Relaxed structures: Sc2Si2O7

In Sc2Si2O7, every Si atom was replaced by Ge or Sn. Each began in the structure of Sc2Si2O7, and the atoms and the lattice relaxed within its symmetry.

Sc2Si2O7 (C2/m), relaxed in LAK (VASP):
{"group": "C2/m", "cell": {"a": 6.558, "b": 8.553, "c": 4.702, "beta": 102.72}, "sites": [["O", "2c", 0, 0, 0.5], ["O", "4i", 0.1087, 0.5, 0.2806], ["O", "8j", 0.2354, 0.1564, 0.2142], ["Sc", "4g", 0, 0.3097, 0], ["Si", "4i", 0.2223, 0, 0.4089]]}

Sc2Si2O7 (C2/m), relaxed in LDA (SIESTA):
{"group": "C2/m", "cell": {"a": 6.437, "b": 8.39, "c": 4.642, "beta": 102.53}, "sites": [["O", "2c", 0, 0, 0.5], ["O", "4i", 0.101, 0.5, 0.2759], ["O", "8j", 0.2388, 0.1605, 0.2131], ["Sc", "4g", 0, 0.3078, 0], ["Si", "4i", 0.2282, 0, 0.4085]]}

Sc2Ge2O7 (C2/m), relaxed in LAK (VASP):
{"group": "C2/m", "cell": {"a": 6.617, "b": 8.782, "c": 4.96, "beta": 102.85}, "sites": [["Ge", "4i", 0.2349, 0, 0.402], ["O", "2c", 0, 0, 0.5], ["O", "4i", 0.0892, 0.5, 0.272], ["O", "8j", 0.2375, 0.166, 0.2035], ["Sc", "4g", 0, 0.3106, 0]]}

Sc2Sn2O7 (C2/m), relaxed in PBEsol (VASP):
{"group": "C2/m", "cell": {"a": 6.545, "b": 9.189, "c": 5.374, "beta": 101.56}, "sites": [["O", "2c", 0, 0, 0.5], ["O", "4i", 0.0556, 0.5, 0.261], ["O", "8j", 0.2333, 0.1824, 0.1907], ["Sc", "4g", 0, 0.3086, 0], ["Sn", "4i", 0.2431, 0.5, 0.6129]]}

Sc2Sn2O7 (C2/m), relaxed in LAK (VASP):
{"group": "C2/m", "cell": {"a": 6.607, "b": 9.246, "c": 5.411, "beta": 101.42}, "sites": [["O", "2c", 0, 0, 0.5], ["O", "4i", 0.0557, 0.5, 0.2632], ["O", "8j", 0.2328, 0.1811, 0.1924], ["Sc", "4g", 0, 0.3091, 0], ["Sn", "4i", 0.2435, 0.5, 0.6102]]}

Sc2Sn2O7 (C2/m), relaxed in LDA (SIESTA):
{"group": "C2/m", "cell": {"a": 6.57, "b": 9.049, "c": 5.321, "beta": 101.57}, "sites": [["O", "2c", 0, 0, 0.5], ["O", "4i", 0.0542, 0.5, 0.2557], ["O", "8j", 0.2374, 0.1863, 0.1939], ["Sc", "4g", 0, 0.3078, 0], ["Sn", "4i", 0.2421, 0.5, 0.6099]]}

Sc2Ge2O7 (C2/m), held on the lattice of Sc2Si2O7, relaxed in r2SCAN (VASP):
{"group": "C2/m", "cell": {"a": 6.526, "b": 8.528, "c": 4.692, "beta": 102.78}, "sites": [["Ge", "4i", 0.2389, 0, 0.4064], ["O", "2c", 0, 0, 0.5], ["O", "4i", 0.0835, 0.5, 0.2623], ["O", "8j", 0.2442, 0.1721, 0.2144], ["Sc", "4g", 0, 0.3049, 0]]}

Sc2Ge2O7 (C2/m), held on the lattice of Sc2Si2O7, relaxed in PBEsol (VASP):
{"group": "C2/m", "cell": {"a": 6.486, "b": 8.502, "c": 4.702, "beta": 102.63}, "sites": [["Ge", "4i", 0.2409, 0, 0.406], ["O", "2c", 0, 0, 0.5], ["O", "4i", 0.0806, 0.5, 0.2616], ["O", "8j", 0.2445, 0.1736, 0.2142], ["Sc", "4g", 0, 0.3046, 0]]}

Sc2Ge2O7 (C2/m), held on the lattice of Sc2Si2O7, relaxed in LAK (VASP):
{"group": "C2/m", "cell": {"a": 6.559, "b": 8.558, "c": 4.7, "beta": 102.73}, "sites": [["Ge", "4i", 0.2372, 0, 0.4063], ["O", "2c", 0, 0, 0.5], ["O", "4i", 0.0857, 0.5, 0.2629], ["O", "8j", 0.2439, 0.1715, 0.2143], ["Sc", "4g", 0, 0.3054, 0]]}

Sc2Ge2O7 (C2/m), held on the lattice of Sc2Si2O7, relaxed in LDA (SIESTA):
{"group": "C2/m", "cell": {"a": 6.436, "b": 8.384, "c": 4.644, "beta": 102.49}, "sites": [["Ge", "4i", 0.2449, 0, 0.4073], ["O", "2c", 0, 0, 0.5], ["O", "4i", 0.0768, 0.5, 0.2562], ["O", "8j", 0.2491, 0.1784, 0.2201], ["Sc", "4g", 0, 0.3015, 0]]}
